Relaxed structures from a DFT study of Gd on C's site in SiC (F-43m)

They can include metastable forms and reference structures, such as a clean host or a free molecule. Learned potentials proposed many of the starting structures, and made any amorphous part.

A periodic cell (C35GdSi36, charge -1), relaxed in r2SCAN:
72
Lattice="0 -4.3567 8.7134 8.7134 0 4.3567 -4.3567 8.7134 0" pbc="T T T"
C -1.126 3.304 1.091
Si -0.003 2.182 2.17
Si -2.19 4.359 2.196
Si 2.162 4.352 2.195
Si 0.003 6.506 2.222
Si 2.597 -0.412 2.709
C -1.115 1.115 3.311
C 3.328 1.16 3.325
C 1.08 3.299 3.291
C -1.098 5.412 3.297
C 3.243 5.426 3.278
C 1.096 7.621 3.279
C 1.033 -1.146 3.35
Si -0.025 0.034 4.369
Si 4.393 0.004 4.389
Si -2.188 2.203 4.377
Si 2.166 2.225 4.353
Si 6.526 2.214 4.37
Si -0.008 4.348 4.381
Si 4.337 4.365 4.364
Si -2.169 6.509 4.401
Si 2.153 6.502 4.366
C 1.087 1.133 5.428
C 3.268 -1.07 5.459
C 5.466 1.103 5.475
C -1.101 3.276 5.466
C 3.26 3.287 5.46
C -3.289 5.444 5.476
C 1.065 5.449 5.459
C 5.419 5.452 5.47
C 3.195 7.565 5.51
Si -0.021 -2.155 6.526
Si 4.367 -2.142 6.544
Si 2.179 0.055 6.502
Si -0.016 2.194 6.537
Si 4.359 2.205 6.541
Si -2.203 4.363 6.516
Si 2.163 4.372 6.543
Si 6.55 0.03 6.572
Si 4.339 6.532 6.559
C 1.029 -0.997 7.544
C 5.461 -1.065 7.632
C -1.101 1.104 7.626
C 3.263 1.125 7.619
C -3.293 3.216 7.587
C 1.068 3.274 7.623
C 5.434 3.284 7.639
C -1.073 5.468 7.589
C 3.248 5.45 7.644
Si 2.489 -1.712 8.4
Si 6.526 -2.155 8.719
Si -0.029 0.014 8.727
Si 4.391 0.058 8.706
Si -2.205 2.136 8.729
Si 2.154 2.183 8.712
Si 0.015 4.372 8.715
Si 4.337 4.363 8.719
Gd 1.592 -3.822 9.332
C 5.411 -3.252 9.792
C 7.602 -1.065 9.808
C 3.351 -0.984 9.847
C 1.084 1.077 9.811
C 5.438 1.133 9.806
C -1.045 3.212 9.82
C 3.233 3.272 9.772
Si 4.366 -2.147 10.893
Si 6.514 0.026 10.894
Si 4.305 2.175 10.882
Si 2.136 4.35 10.855
C 7.537 -3.206 11.908
C 5.438 -1.064 11.99
Si 3.849 3.989 12.691

A periodic cell (C35GdSi36, charge -1, atomic moments summing to 0.8 μB), relaxed in r2SCAN:
72
Lattice="0 -4.3567 8.7134 8.7134 0 4.3567 -4.3567 8.7134 0" pbc="T T T"
Gd 1.364 0.327 0.798
C -1.107 3.317 1.091
Si -0.017 2.19 2.186
Si -2.179 4.365 2.19
Si 2.176 4.365 2.195
Si 0.029 6.49 2.206
Si 2.731 -0.461 2.753
C 1.061 -1.087 3.289
C -1.13 1.127 3.326
C 3.329 1.171 3.325
C 1.08 3.304 3.286
C -1.09 5.424 3.285
C 3.248 5.431 3.289
C 1.092 7.636 3.278
Si 4.412 0.022 4.424
Si -0.016 0.052 4.361
Si -2.19 2.21 4.382
Si 2.169 2.227 4.353
Si 6.544 2.221 4.371
Si -0.007 4.361 4.376
Si 4.346 4.363 4.362
Si -2.157 6.516 4.4
Si 2.145 6.502 4.373
C 1.089 1.138 5.423
C 3.272 -1.069 5.484
C 5.487 1.126 5.478
C -1.1 3.292 5.466
C 3.264 3.29 5.459
C 5.431 5.446 5.459
C -3.289 5.452 5.461
C 1.059 5.457 5.477
C 3.251 7.62 5.489
Si 0 -2.134 6.517
Si 2.182 0.067 6.502
Si -0.011 2.202 6.527
Si 4.36 2.21 6.542
Si -2.198 4.374 6.524
Si 2.171 4.381 6.543
Si 4.354 6.531 6.54
Si 4.338 -2.163 6.57
Si 6.553 0.044 6.569
C 1.064 -0.98 7.548
C 5.445 -1.063 7.624
C -1.089 1.102 7.61
C 3.269 1.12 7.612
C -3.278 3.213 7.578
C 1.069 3.284 7.621
C 5.441 3.293 7.634
C -1.137 5.463 7.65
C 3.257 5.469 7.628
Si 2.272 -1.871 8.633
Si 6.532 -2.147 8.708
Si -0.015 0.026 8.719
Si 4.39 0.068 8.703
Si -2.186 2.111 8.708
Si 2.167 2.189 8.696
Si -0.006 4.378 8.711
Si 4.342 4.378 8.703
C 5.409 -3.232 9.774
C 7.617 -1.06 9.795
C 3.345 -0.968 9.822
C 1.109 1.081 9.799
C 5.446 1.123 9.801
C -1.045 3.209 9.797
C 3.243 3.283 9.757
Si 2.127 4.372 10.83
Si 4.363 -2.133 10.882
Si 6.527 0.025 10.883
Si 4.303 2.149 10.854
C 7.574 -3.191 11.923
C 5.45 -1.062 11.986
Si 3.756 3.879 12.527

A periodic cell (C35GdSi36, charge +1), relaxed in r2SCAN:
72
Lattice="0 -4.3567 8.7134 8.7134 0 4.3567 -4.3567 8.7134 0" pbc="T T T"
C -1.145 3.341 1.016
Gd 1.32 1.299 1.918
Si 0.085 6.477 2.149
Si -2.254 4.431 2.152
Si -0.568 2.774 2.645
Si 2.742 -0.614 2.662
C 3.274 5.434 3.241
C -1.091 5.458 3.246
C 1.133 7.603 3.249
C 1.063 -1.09 3.28
C -1.093 1.108 3.266
C 3.336 1.057 3.316
C 1.108 3.325 3.311
Si 6.538 2.176 4.325
Si 4.357 4.362 4.329
Si 2.194 6.513 4.341
Si 0.002 0.029 4.374
Si 4.439 -0.034 4.407
Si 2.206 2.194 4.417
Si -0.013 4.393 4.409
Si -2.175 6.512 4.413
C 1.097 1.116 5.43
C 3.292 3.282 5.442
C 1.108 5.45 5.433
C 5.413 5.49 5.418
C 3.219 7.591 5.43
C 3.286 -1.091 5.466
C 5.48 1.105 5.457
C -1.098 3.264 5.458
C -3.277 5.435 5.451
Si -0.022 -2.167 6.509
Si 2.191 0.035 6.502
Si 6.551 -0.002 6.519
Si -0.003 2.189 6.535
Si 4.366 2.183 6.531
Si -2.186 4.343 6.536
Si 2.189 4.365 6.528
Si 0.043 6.535 6.517
Si 4.324 6.554 6.509
C 1.062 -1.02 7.518
C -1.027 5.42 7.534
C 5.454 -1.083 7.611
C -1.097 1.093 7.598
C 3.277 1.09 7.606
C -3.274 3.241 7.581
C 1.104 3.264 7.604
C 5.419 3.286 7.612
C 3.268 5.456 7.614
Si 2.249 -2.094 8.439
Si 6.536 -2.169 8.692
Si 0.004 0.017 8.663
Si 4.354 -0.017 8.688
Si -2.194 2.184 8.674
Si 2.197 2.18 8.685
Si 0.02 4.362 8.673
Si 4.339 4.367 8.706
Si 6.482 2.2 8.753
C -1.029 3.217 9.733
C 5.446 -3.277 9.773
C 3.256 -1.13 9.781
C 7.614 -1.078 9.773
C 1.123 1.054 9.763
C 5.423 1.074 9.789
C 3.266 3.262 9.782
Si 4.389 -2.195 10.867
Si 2.201 0.008 10.868
Si 6.529 0.001 10.872
Si 4.35 2.175 10.871
Si 2.187 4.355 10.863
C 7.592 -3.254 11.929
C 5.439 -1.092 11.962
Si 4.313 4.34 13.023

A periodic cell (C35GdSi36, charge +1, atomic moments summing to 1.2 μB), relaxed in r2SCAN:
72
Lattice="0 -4.3567 8.7134 8.7134 0 4.3567 -4.3567 8.7134 0" pbc="T T T"
C -1.149 3.338 1.011
Gd 1.174 1.16 1.999
Si -2.246 4.423 2.167
Si 0.079 6.484 2.164
Si 2.77 -0.593 2.65
Si -0.586 2.784 2.656
C 3.275 5.434 3.243
C 1.079 -1.095 3.292
C -1.102 1.093 3.287
C 3.318 1.092 3.305
C 1.111 3.305 3.305
C -1.082 5.452 3.254
C 1.147 7.613 3.253
Si 6.526 2.184 4.324
Si 4.361 4.364 4.33
Si 2.208 6.53 4.339
Si -0.006 0.01 4.399
Si 4.418 -0.031 4.386
Si 2.209 2.203 4.417
Si -0.008 4.389 4.399
Si -2.153 6.519 4.4
C 1.098 1.109 5.437
C 5.472 1.106 5.45
C 3.293 3.288 5.443
C -3.268 5.439 5.444
C 1.118 5.464 5.434
C 5.423 5.491 5.419
C 3.272 7.642 5.428
C 3.29 -1.088 5.473
C -1.086 3.268 5.465
Si -0.011 -2.165 6.498
Si 2.196 0.023 6.512
Si 6.543 0.012 6.52
Si 0.001 2.191 6.538
Si 4.363 2.187 6.532
Si -2.173 4.347 6.521
Si 2.194 4.371 6.529
Si 0.042 6.544 6.518
Si 4.347 6.556 6.514
C 1.068 -1.043 7.54
C -1.037 5.426 7.549
C 5.458 -1.078 7.609
C -1.092 1.089 7.596
C 3.275 1.09 7.606
C -3.261 3.237 7.564
C 1.111 3.267 7.603
C 5.404 3.29 7.614
C 3.27 5.469 7.611
Si 2.226 -2.132 8.487
Si 6.533 -2.166 8.691
Si 0.004 0.013 8.673
Si 4.357 -0.008 8.685
Si -2.181 2.179 8.674
Si 2.195 2.179 8.688
Si 6.496 2.215 8.736
Si 0.021 4.358 8.672
Si 4.339 4.372 8.702
C -1.017 3.207 9.722
C 5.442 -3.272 9.77
C 3.251 -1.129 9.776
C 7.61 -1.083 9.782
C 1.122 1.054 9.771
C 5.427 1.08 9.787
C 3.265 3.266 9.781
Si 4.377 -2.186 10.862
Si 2.195 -0.003 10.866
Si 6.527 0.005 10.875
Si 4.346 2.166 10.859
Si 2.177 4.354 10.852
C 7.586 -3.241 11.912
C 5.438 -1.088 11.957
Si 4.31 4.331 12.906

A periodic cell (C35GdSi36, charge +3), relaxed in r2SCAN:
72
Lattice="0 -4.3567 8.7134 8.7134 0 4.3567 -4.3567 8.7134 0" pbc="T T T"
C -1.163 3.313 1.061
Si -0.241 2.211 2.196
Si -2.233 4.376 2.187
Si 0.058 6.473 2.21
Si 2.666 -0.592 2.821
C 1.081 3.202 3.18
C 1.019 -1.144 3.342
C -1.159 1.083 3.312
C 3.313 1.1 3.285
C -1.108 5.414 3.279
C 3.246 5.436 3.264
C 1.116 7.613 3.279
Si 8.463 -0.016 4.34
Si 2.164 2.191 4.346
Si -0.026 4.317 4.349
Si -0.037 0.019 4.378
Si 4.426 -0.004 4.4
Si 6.483 2.212 4.351
Si 4.33 4.371 4.36
Si -2.214 6.446 4.441
Si 2.163 6.5 4.355
C 1.055 1.139 5.41
C 3.252 3.268 5.428
C 1.09 5.407 5.416
C 3.246 -1.088 5.451
C 5.447 1.108 5.469
C -1.116 3.278 5.469
C -3.309 5.419 5.497
C 5.409 5.464 5.46
C 3.195 7.599 5.488
Si -0.042 -2.166 6.531
Si 2.146 0.101 6.465
Si -0.029 2.197 6.544
Si 4.348 2.206 6.53
Si 2.179 4.346 6.532
Si 0.061 6.534 6.499
Si 4.323 6.525 6.547
Si 6.503 0.005 6.562
Si -2.208 4.359 6.558
C 5.454 -1.086 7.635
C 1.018 -1.013 7.557
C -1.117 1.123 7.639
C 3.258 1.12 7.616
C 1.088 3.255 7.617
C 5.42 3.281 7.635
C -1.056 5.438 7.614
C 3.248 5.439 7.631
C -3.298 3.343 7.726
Si 2.655 -1.584 8.085
Si 6.543 -2.167 8.713
Si -0.035 0.03 8.717
Si 4.411 0.074 8.704
Si 2.174 2.184 8.718
Si 6.494 2.213 8.745
Si 0.079 4.341 8.712
Si 4.327 4.351 8.723
Si -2.209 2.181 8.757
Gd 2.05 -3.273 9.815
C 5.453 -3.262 9.799
C 3.303 -1.069 9.768
C 7.596 -1.069 9.814
C 1.092 1.072 9.791
C 5.432 1.135 9.844
C -1.05 3.248 9.843
C 3.25 3.27 9.816
Si 4.439 -2.151 10.891
Si 2.17 -0.001 10.863
Si 6.522 0.03 10.906
Si 4.32 2.2 10.919
Si 2.162 4.353 10.882
C 7.548 -3.224 11.963
C 5.423 -1.052 11.987

A periodic cell (C35GdSi36, atomic moments summing to 0.5 μB), relaxed in r2SCAN:
72
Lattice="0 -4.3567 8.7134 8.7134 0 4.3567 -4.3567 8.7134 0" pbc="T T T"
C -1.14 3.339 1.013
Gd 1.33 1.33 1.901
Si -2.243 4.426 2.167
Si 0.075 6.486 2.164
Si 2.751 -0.584 2.654
Si -0.579 2.757 2.652
C 3.275 5.432 3.24
C 1.07 -1.087 3.276
C -1.091 1.077 3.27
C 3.329 1.091 3.318
C 1.104 3.324 3.314
C -1.09 5.459 3.256
C 1.142 7.607 3.253
Si 6.541 2.174 4.329
Si 4.361 4.364 4.332
Si 2.196 6.514 4.339
Si 0.006 0.021 4.369
Si 4.423 -0.034 4.391
Si 2.202 2.205 4.413
Si -0.025 4.389 4.401
Si -2.171 6.515 4.397
C 1.099 1.115 5.43
C 3.293 3.286 5.445
C 1.106 5.452 5.43
C 5.417 5.493 5.418
C 3.223 7.587 5.429
C 3.281 -1.091 5.465
C 5.481 1.102 5.459
C -1.1 3.257 5.46
C -3.278 5.43 5.451
Si -0.023 -2.174 6.506
Si 2.193 0.031 6.502
Si 6.55 -0.01 6.521
Si -0.006 2.187 6.534
Si 4.366 2.183 6.535
Si -2.187 4.335 6.532
Si 2.189 4.371 6.527
Si 0.038 6.536 6.512
Si 4.33 6.557 6.513
C 1.062 -1.025 7.517
C -1.027 5.414 7.527
C 5.448 -1.088 7.613
C -1.098 1.09 7.597
C 3.277 1.087 7.607
C -3.281 3.248 7.589
C 1.106 3.264 7.6
C 5.412 3.286 7.613
C 3.268 5.46 7.616
Si 2.252 -2.103 8.439
Si 6.533 -2.17 8.693
Si 0.004 0.015 8.665
Si 4.349 -0.021 8.692
Si -2.19 2.187 8.673
Si 2.195 2.181 8.685
Si 6.494 2.193 8.733
Si 0.018 4.361 8.67
Si 4.337 4.362 8.702
C -1.023 3.216 9.723
C 5.442 -3.279 9.776
C 3.253 -1.13 9.782
C 7.615 -1.081 9.774
C 1.123 1.055 9.763
C 5.418 1.071 9.79
C 3.264 3.261 9.785
Si 4.387 -2.188 10.87
Si 2.194 0.006 10.871
Si 6.529 0.001 10.871
Si 4.353 2.177 10.874
Si 2.189 4.352 10.869
C 7.596 -3.257 11.931
C 5.443 -1.09 11.965
Si 4.322 4.353 13.042

A periodic cell (C35GdSi36, charge +2, atomic moments summing to 0.7 μB), relaxed in r2SCAN:
72
Lattice="0 -4.3567 8.7134 8.7134 0 4.3567 -4.3567 8.7134 0" pbc="T T T"
C -1.167 3.323 1.07
Si -0.208 2.233 2.218
Si -2.23 4.378 2.186
Si 0.047 6.476 2.207
Si 2.654 -0.581 2.81
C 1.078 3.251 3.23
C 1.017 -1.147 3.346
C -1.16 1.085 3.316
C 3.312 1.104 3.299
C -1.11 5.419 3.284
C 3.25 5.437 3.261
C 1.11 7.612 3.277
Si 4.188 8.685 4.325
Si -0.041 0.018 4.375
Si 4.422 -0.004 4.403
Si 2.161 2.206 4.354
Si 6.503 2.202 4.354
Si -0.018 4.331 4.361
Si 4.334 4.371 4.359
Si -2.214 6.449 4.442
Si 2.17 6.509 4.358
C 1.055 1.137 5.409
C 3.255 3.275 5.436
C 1.086 5.421 5.428
C 3.245 -1.088 5.455
C 5.451 1.107 5.471
C -1.111 3.276 5.461
C -3.307 5.414 5.497
C 5.409 5.467 5.46
C 3.207 7.595 5.473
Si -0.044 -2.174 6.534
Si 2.146 0.098 6.466
Si -0.03 2.197 6.542
Si 4.35 2.208 6.531
Si 2.173 4.352 6.538
Si 0.056 6.532 6.503
Si 4.319 6.529 6.542
Si 6.522 0.004 6.553
Si -2.211 4.338 6.554
C 5.456 -1.088 7.627
C 1.017 -1.014 7.559
C -1.114 1.115 7.634
C 3.256 1.123 7.612
C 1.079 3.26 7.621
C 5.422 3.281 7.635
C -1.069 5.429 7.614
C 3.247 5.439 7.634
C -3.298 3.273 7.653
Si 2.651 -1.594 8.088
Si 6.538 -2.169 8.713
Si -0.039 0.025 8.718
Si 4.41 0.069 8.692
Si -2.217 2.178 8.735
Si 2.17 2.188 8.716
Si 6.499 2.205 8.739
Si 0.052 4.344 8.719
Si 4.327 4.348 8.724
C 5.447 -3.265 9.798
C 3.305 -1.059 9.77
C 7.596 -1.075 9.813
C 1.089 1.073 9.79
C 5.432 1.12 9.825
C -1.068 3.248 9.836
C 3.247 3.264 9.811
Gd 2.003 -3.217 9.864
Si 4.429 -2.154 10.892
Si 2.167 0.007 10.877
Si 6.521 0.025 10.901
Si 4.331 2.184 10.903
Si 2.166 4.352 10.886
C 7.556 -3.239 11.958
C 5.429 -1.059 11.988

A periodic cell (C35GdSi36, charge +5), relaxed in r2SCAN:
72
Lattice="0 -4.3567 8.7134 8.7134 0 4.3567 -4.3567 8.7134 0" pbc="T T T"
C -1.132 3.292 1.045
Si -2.249 4.385 2.189
Si 0.047 6.478 2.193
Si -0.361 2.487 2.46
Si 2.666 -0.592 2.796
C 1.104 3.243 3.225
C 1.023 -1.139 3.323
C -1.121 1.079 3.284
C 3.268 1.102 3.256
C -1.113 5.422 3.272
C 3.251 5.421 3.256
C 1.108 7.611 3.268
Si 2.145 6.474 4.34
Si -0.023 0.008 4.384
Si 4.413 -0.007 4.395
Si 2.168 2.189 4.365
Si 6.489 2.186 4.354
Si 4.336 4.343 4.351
Si -0.039 4.359 4.388
Si -2.215 6.451 4.437
C 1.051 1.135 5.411
C 3.253 3.262 5.433
C 1.086 5.414 5.439
C 5.413 5.449 5.44
C 3.245 -1.093 5.45
C 5.444 1.101 5.456
C -1.119 3.276 5.469
C -3.307 5.414 5.481
C 3.23 7.601 5.479
Si -0.025 -2.168 6.509
Si 6.513 0.016 6.535
Si 2.146 0.101 6.456
Si -0.028 2.193 6.546
Si 4.345 2.195 6.525
Si 2.178 4.336 6.541
Si -2.208 4.359 6.536
Si 0.059 6.543 6.503
Si 4.335 6.502 6.547
C 5.466 -1.083 7.62
C 1.026 -1.027 7.557
C -1.113 1.106 7.63
C 3.255 1.104 7.614
C 1.074 3.259 7.619
C 5.419 3.27 7.627
C -1.098 5.433 7.644
C 3.25 5.434 7.623
C -3.271 3.295 7.675
Si 2.651 -1.591 8.1
Si 6.55 -2.172 8.703
Si -0.018 0.034 8.699
Si 4.409 0.054 8.686
Si -2.2 2.149 8.737
Si 2.163 2.18 8.702
Si 0.056 4.35 8.713
Si 4.324 4.348 8.711
Si 6.479 2.218 8.756
Gd 1.797 -3.291 9.797
C 5.452 -3.258 9.787
C 3.264 -1.106 9.778
C 7.603 -1.08 9.805
C 1.087 1.077 9.785
C 5.443 1.097 9.823
C -1.094 3.273 9.815
C 3.25 3.258 9.798
Si 2.143 4.34 10.845
Si 4.415 -2.172 10.884
Si 2.168 0.01 10.859
Si 6.532 0.001 10.905
Si 4.306 2.147 10.864
C 7.583 -3.233 11.966
C 5.431 -1.082 11.98
Si 3.986 4.072 12.784

A periodic cell (C35GdSi36, charge +4, atomic moments summing to 0.5 μB), relaxed in r2SCAN:
72
Lattice="0 -4.3567 8.7134 8.7134 0 4.3567 -4.3567 8.7134 0" pbc="T T T"
C -1.172 3.312 1.055
Si -0.261 2.209 2.194
Si -2.247 4.374 2.176
Si 0.063 6.457 2.191
Si 2.659 -0.611 2.808
C 1.074 3.191 3.169
C 1.024 -1.146 3.33
C -1.171 1.074 3.306
C 3.294 1.076 3.277
C -1.117 5.424 3.268
C 3.24 5.431 3.257
C 1.094 7.607 3.272
Si 8.446 -0.027 4.331
Si 2.154 2.181 4.341
Si 6.478 2.209 4.343
Si -0.032 4.31 4.336
Si 2.157 6.491 4.348
Si -0.048 0.011 4.37
Si 4.433 -0.003 4.41
Si 4.323 4.362 4.353
Si -2.225 6.426 4.447
C 3.241 -1.096 5.446
C 1.038 1.133 5.401
C 3.244 3.256 5.422
C 1.09 5.39 5.402
C 5.4 5.458 5.45
C 5.445 1.108 5.466
C -1.125 3.277 5.459
C -3.325 5.41 5.49
C 3.185 7.591 5.484
Si 2.133 0.108 6.444
Si -0.051 -2.175 6.523
Si -0.04 2.194 6.537
Si 4.341 2.197 6.525
Si 2.176 4.335 6.526
Si -2.217 4.356 6.547
Si 0.073 6.515 6.473
Si 4.314 6.513 6.538
Si 6.494 -0.002 6.556
C 5.429 -1.095 7.628
C 1.025 -1.029 7.559
C -1.123 1.117 7.632
C 3.248 1.095 7.612
C 1.081 3.25 7.611
C 5.412 3.274 7.627
C -1.07 5.449 7.605
C 3.238 5.435 7.624
C -3.299 3.346 7.724
Si 2.664 -1.569 8.076
Si 6.535 -2.176 8.707
Si -0.042 0.024 8.709
Si 4.419 0.081 8.711
Si -2.218 2.17 8.747
Si 2.168 2.178 8.713
Si 6.486 2.208 8.739
Si 0.077 4.341 8.704
Si 4.314 4.343 8.714
Gd 2.042 -3.267 9.803
C 5.446 -3.269 9.792
C 3.29 -1.078 9.764
C 7.588 -1.077 9.806
C 1.09 1.062 9.778
C 5.429 1.133 9.845
C -1.066 3.247 9.835
C 3.243 3.262 9.811
Si 4.436 -2.164 10.886
Si 2.163 -0.004 10.859
Si 6.517 0.023 10.901
Si 4.314 2.196 10.916
Si 2.154 4.348 10.873
C 7.538 -3.23 11.955
C 5.415 -1.061 11.978

A periodic cell (C35GdSi36, charge +4, atomic moments summing to 0.7 μB), relaxed in r2SCAN:
72
Lattice="0 -4.3567 8.7134 8.7134 0 4.3567 -4.3567 8.7134 0" pbc="T T T"
C -1.152 3.317 1.042
Gd 1.588 1.42 1.436
Si -2.273 4.426 2.181
Si 0.035 6.508 2.188
Si -0.527 2.64 2.59
Si 2.636 -0.57 2.71
C 1.086 3.261 3.232
C 1.008 -1.108 3.315
C -1.131 1.09 3.284
C 3.259 1.107 3.27
C 3.241 5.448 3.257
C -1.121 5.453 3.268
C 1.096 7.629 3.265
Si 6.489 2.189 4.344
Si 4.324 4.369 4.347
Si 2.152 6.522 4.346
Si -0.035 0.022 4.388
Si 4.392 -0.003 4.392
Si 2.162 2.204 4.396
Si -0.05 4.386 4.399
Si -2.221 6.496 4.43
C 1.045 1.139 5.429
C 3.245 3.289 5.437
C 1.077 5.437 5.434
C 5.396 5.48 5.433
C 3.24 -1.076 5.463
C 5.43 1.116 5.453
C -1.124 3.286 5.47
C -3.31 5.44 5.475
C 3.219 7.62 5.456
Si -0.045 -2.163 6.519
Si 6.51 0.023 6.52
Si 2.15 0.099 6.482
Si 4.336 2.211 6.524
Si -2.227 4.361 6.543
Si 2.163 4.362 6.545
Si 4.31 6.538 6.534
Si 0.046 6.557 6.503
Si -0.037 2.209 6.556
C 5.454 -1.068 7.616
C 1.015 -1.029 7.579
C -1.125 1.115 7.627
C 3.245 1.128 7.613
C -3.297 3.258 7.609
C 1.063 3.285 7.622
C 5.404 3.291 7.625
C -1.104 5.426 7.622
C 3.241 5.457 7.622
Si 2.617 -1.663 8.122
Si 6.532 -2.159 8.706
Si -0.034 0.054 8.7
Si 4.387 0.065 8.672
Si -2.223 2.186 8.709
Si 2.158 2.211 8.701
Si 0.011 4.371 8.715
Si 4.312 4.373 8.718
Si 6.456 2.227 8.77
C 5.435 -3.252 9.787
C 3.256 -1.079 9.773
C 7.592 -1.066 9.805
C 1.076 1.098 9.783
C 5.416 1.097 9.813
C -1.103 3.275 9.78
C 3.24 3.276 9.799
Si 4.409 -2.163 10.879
Si 6.516 0.016 10.9
Si 2.163 0.059 10.868
Si 4.313 2.179 10.872
Si 2.151 4.363 10.865
C 7.573 -3.235 11.961
C 5.417 -1.067 11.981
Si 4.172 4.229 12.92

A periodic cell (C35GdSi36, charge +2, atomic moments summing to 0.7 μB), relaxed in r2SCAN:
72
Lattice="0 -4.3567 8.7134 8.7134 0 4.3567 -4.3567 8.7134 0" pbc="T T T"
C -1.195 3.322 1.055
Si -0.26 2.232 2.207
Si -2.255 4.377 2.172
Si 0.026 6.473 2.195
Si 2.635 -0.589 2.788
C 1.06 3.23 3.201
C 3.229 5.429 3.247
C 0.998 -1.15 3.332
C -1.187 1.077 3.306
C 3.302 1.095 3.291
C -1.13 5.414 3.269
C 1.091 7.606 3.264
Si 2.146 2.195 4.342
Si 6.483 2.195 4.339
Si -0.04 4.32 4.342
Si 4.314 4.366 4.345
Si 2.152 6.503 4.344
Si 4.188 8.683 4.316
Si -0.061 0.013 4.362
Si 4.402 -0.013 4.391
Si -2.234 6.446 4.43
C 3.226 -1.096 5.446
C 1.036 1.131 5.396
C -1.13 3.269 5.445
C 3.235 3.268 5.421
C 1.066 5.41 5.411
C 5.387 5.464 5.445
C 5.433 1.1 5.459
C -3.327 5.409 5.484
C 3.19 7.592 5.457
Si -0.062 -2.179 6.522
Si 6.501 -0.006 6.538
Si 2.128 0.093 6.456
Si -0.05 2.192 6.529
Si 4.331 2.202 6.518
Si -2.233 4.329 6.543
Si 2.152 4.345 6.525
Si 0.035 6.522 6.49
Si 4.298 6.525 6.529
C 0.998 -1.021 7.55
C 5.435 -1.097 7.612
C -1.133 1.109 7.62
C 3.237 1.119 7.597
C -3.321 3.26 7.632
C 1.057 3.256 7.609
C 5.402 3.276 7.621
C -1.096 5.417 7.607
C 3.227 5.433 7.62
Si 2.631 -1.612 8.074
Si 6.518 -2.176 8.698
Si -0.059 0.021 8.704
Si 4.391 0.064 8.676
Si -2.238 2.176 8.718
Si 2.15 2.185 8.701
Si 6.476 2.2 8.729
Si 0.023 4.341 8.708
Si 4.306 4.343 8.71
C 5.43 -3.272 9.786
C 3.294 -1.057 9.752
C 7.577 -1.081 9.799
C 1.068 1.07 9.776
C 5.412 1.112 9.811
C -1.096 3.25 9.818
C 3.227 3.258 9.797
Gd 1.978 -3.157 9.902
Si 4.419 -2.157 10.878
Si 2.15 0.005 10.858
Si 6.503 0.02 10.887
Si 4.311 2.177 10.887
Si 2.15 4.345 10.875
C 7.542 -3.246 11.948
C 5.411 -1.063 11.975
